Relaxed structures: ZrIn3

The outermost plane of In on both faces of a (100) film of ZrIn3 was replaced by Mg, Al or Pb. The film has 20 atoms in its cell. They relaxed, at the in-plane lattice that an earlier step gave it.

A (100) film of ZrIn3, about 11 Å thick, relaxed in PBEsol:
20
Lattice="4.2218 0 0 0 9.7735 0 0 0 21.4437" pbc="T T F"
In 2.111 0 6.382
In 0 2.596 6.366
In 0 7.178 6.366
Zr 2.111 4.887 6.604
In 2.111 2.402 8.523
In 2.111 7.371 8.523
Zr 0 0 8.612
In 0 4.887 8.646
In 2.111 0 10.722
In 0 2.43 10.722
Zr 2.111 4.887 10.722
In 0 7.343 10.722
Zr 0 0 12.831
In 0 4.887 12.798
In 2.111 2.402 12.92
In 2.111 7.371 12.92
Zr 2.111 4.887 14.839
In 2.111 0 15.062
In 0 2.596 15.078
In 0 7.178 15.078

A (100) film of ZrIn3, about 11 Å thick, relaxed in r2SCAN:
20
Lattice="4.2218 0 0 0 9.7735 0 0 0 21.4437" pbc="T T F"
In 2.111 0 6.298
In 0 2.577 6.298
In 0 7.197 6.298
Zr 2.111 4.887 6.524
In 2.111 2.402 8.484
In 2.111 7.371 8.484
Zr 0 0 8.583
In 0 4.887 8.606
In 2.111 0 10.722
In 0 2.432 10.722
Zr 2.111 4.887 10.722
In 0 7.342 10.722
In 0 4.887 12.838
Zr 0 0 12.861
In 2.111 2.402 12.96
In 2.111 7.371 12.96
Zr 2.111 4.887 14.92
In 2.111 0 15.146
In 0 2.577 15.146
In 0 7.197 15.146

A (100) film of ZrIn3, about 11 Å thick, with Mg for the outermost In, relaxed in PBEsol:
20
Lattice="4.2218 0 0 0 9.7735 0 0 0 21.712" pbc="T T F"
Mg 0 2.515 6.529
Mg 0 7.258 6.529
Mg 2.111 0 6.615
Zr 2.111 4.887 6.751
In 2.111 2.406 8.641
In 2.111 7.368 8.641
In 0 4.887 8.738
Zr 0 0 8.837
In 2.111 0 10.856
In 0 2.443 10.856
Zr 2.111 4.887 10.856
In 0 7.33 10.856
Zr 0 0 12.875
In 0 4.887 12.974
In 2.111 2.406 13.071
In 2.111 7.368 13.071
Zr 2.111 4.887 14.961
Mg 2.111 0 15.097
Mg 0 2.515 15.183
Mg 0 7.258 15.183

A (100) film of ZrIn3, about 11 Å thick, with Mg for the outermost In, relaxed in r2SCAN:
20
Lattice="4.2218 0 0 0 9.7735 0 0 0 21.712" pbc="T T F"
Mg 0 2.491 6.458
Mg 0 7.282 6.458
Mg 2.111 0 6.568
Zr 2.111 4.887 6.652
In 2.111 2.406 8.591
In 2.111 7.368 8.591
In 0 4.887 8.686
Zr 0 0 8.826
In 2.111 0 10.856
In 0 2.457 10.856
Zr 2.111 4.887 10.856
In 0 7.317 10.856
Zr 0 0 12.886
In 0 4.887 13.026
In 2.111 2.406 13.121
In 2.111 7.368 13.121
Mg 2.111 0 15.144
Zr 2.111 4.887 15.06
Mg 0 2.491 15.254
Mg 0 7.282 15.254

A (100) film of ZrIn3, about 11 Å thick, with Al for the outermost In, relaxed in PBEsol:
20
Lattice="4.2218 0 0 0 9.7735 0 0 0 21.712" pbc="T T F"
Al 2.111 0 6.821
Al 0 2.568 6.771
Zr 2.111 4.887 6.795
Al 0 7.206 6.771
In 2.111 2.399 8.64
In 2.111 7.374 8.64
Zr 0 0 8.692
In 0 4.887 8.798
In 2.111 0 10.856
In 0 2.42 10.856
Zr 2.111 4.887 10.856
In 0 7.353 10.856
In 0 4.887 12.914
Zr 0 0 13.02
In 2.111 2.399 13.072
In 2.111 7.374 13.072
Al 2.111 0 14.891
Al 0 2.568 14.941
Zr 2.111 4.887 14.917
Al 0 7.206 14.941

A (100) film of ZrIn3, about 11 Å thick, with Al for the outermost In, relaxed in r2SCAN:
20
Lattice="4.2218 0 0 0 9.7735 0 0 0 21.712" pbc="T T F"
Al 0 2.555 6.711
Zr 2.111 4.887 6.713
Al 0 7.219 6.711
Al 2.111 0 6.774
In 2.111 2.402 8.597
In 2.111 7.371 8.597
Zr 0 0 8.654
In 0 4.887 8.758
In 2.111 0 10.856
In 0 2.421 10.856
Zr 2.111 4.887 10.856
In 0 7.353 10.856
In 0 4.887 12.954
Zr 0 0 13.058
In 2.111 2.402 13.115
In 2.111 7.371 13.115
Al 2.111 0 14.938
Al 0 2.555 15.001
Zr 2.111 4.887 14.999
Al 0 7.219 15.001

A (100) film of ZrIn3, about 11 Å thick, with Pb for the outermost In, relaxed in PBEsol:
20
Lattice="4.2218 0 0 0 9.7735 0 0 0 21.712" pbc="T T F"
Pb 2.111 0 6.313
Pb 0 2.582 6.413
Pb 0 7.191 6.413
Zr 2.111 4.887 6.83
Zr 0 0 8.711
In 2.111 2.378 8.692
In 2.111 7.396 8.692
In 0 4.887 8.822
In 2.111 0 10.856
In 0 2.438 10.856
Zr 2.111 4.887 10.856
In 0 7.335 10.856
In 0 4.887 12.89
Zr 0 0 13.001
In 2.111 2.378 13.02
In 2.111 7.396 13.02
Zr 2.111 4.887 14.882
Pb 0 2.582 15.299
Pb 0 7.191 15.299
Pb 2.111 0 15.399

A (100) film of ZrIn3, about 11 Å thick, with Pb for the outermost In, relaxed in r2SCAN:
20
Lattice="4.2218 0 0 0 9.7735 0 0 0 21.712" pbc="T T F"
Pb 2.111 0 6.222
Pb 0 2.582 6.351
Pb 0 7.192 6.351
Zr 2.111 4.887 6.769
Zr 0 0 8.67
In 2.111 2.377 8.658
In 2.111 7.397 8.658
In 0 4.887 8.793
In 2.111 0 10.856
In 0 2.436 10.856
Zr 2.111 4.887 10.856
In 0 7.338 10.856
In 0 4.887 12.919
Zr 0 0 13.042
In 2.111 2.377 13.054
In 2.111 7.397 13.054
Zr 2.111 4.887 14.943
Pb 0 2.582 15.361
Pb 0 7.192 15.361
Pb 2.111 0 15.49
